Relaxed structures: Zn2GePbP4

In Zn2GePbP4, every Zn atom was replaced by Mg, Cu, Cd or Hg. Each began in the structure of Zn2GePbP4, and the atoms and the lattice relaxed within its symmetry.

Mg2GePbP4 (I-4), relaxed in PBEsol (GPAW):
{"group": "I-4", "cell": {"a": 5.845, "c": 11.258}, "sites": [["Ge", "2b", 0, 0, 0.5], ["Mg", "2a", 0, 0, 0], ["Mg", "2d", 0, 0.5, 0.75], ["P", "8g", 0.2285, 0.7597, 0.6161], ["Pb", "2c", 0, 0.5, 0.25]]}

Cu2GePbP4 (I-4), relaxed in PBEsol (GPAW):
{"group": "I-4", "cell": {"a": 5.403, "c": 11.04}, "sites": [["Cu", "2a", 0, 0, 0], ["Cu", "2d", 0, 0.5, 0.75], ["Ge", "2b", 0, 0, 0.5], ["P", "8g", 0.2104, 0.2731, 0.8857], ["Pb", "2c", 0, 0.5, 0.25]]}

Cd2GePbP4 (I-4), relaxed in PBEsol (GPAW):
{"group": "I-4", "cell": {"a": 5.827, "c": 11.413}, "sites": [["Cd", "2a", 0, 0, 0], ["Cd", "2d", 0, 0.5, 0.75], ["Ge", "2b", 0, 0, 0.5], ["P", "8g", 0.2291, 0.7597, 0.6163], ["Pb", "2c", 0, 0.5, 0.25]]}

Hg2GePbP4 (I-4), relaxed in PBEsol (GPAW):
{"group": "I-4", "cell": {"a": 5.83, "c": 11.482}, "sites": [["Ge", "2b", 0, 0, 0.5], ["Hg", "2a", 0, 0, 0], ["Hg", "2d", 0, 0.5, 0.75], ["P", "8g", 0.2291, 0.7591, 0.6163], ["Pb", "2c", 0, 0.5, 0.25]]}

Cd2GePbP4 (I-4), held on the lattice of Zn2GePbP4, relaxed in r2SCAN (VASP):
{"group": "I-4", "cell": {"a": 5.585, "c": 11.183}, "sites": [["Cd", "2a", 0, 0, 0], ["Cd", "2d", 0, 0.5, 0.75], ["Ge", "2b", 0, 0, 0.5], ["P", "8g", 0.2286, 0.7612, 0.6161], ["Pb", "2c", 0, 0.5, 0.25]]}

Cd2GePbP4 (I-4), held on the lattice of Zn2GePbP4, relaxed in PBEsol (GPAW):
{"group": "I-4", "cell": {"a": 5.562, "c": 11.151}, "sites": [["Cd", "2a", 0, 0, 0], ["Cd", "2d", 0, 0.5, 0.75], ["Ge", "2b", 0, 0, 0.5], ["P", "8g", 0.2297, 0.7572, 0.6165], ["Pb", "2c", 0, 0.5, 0.25]]}
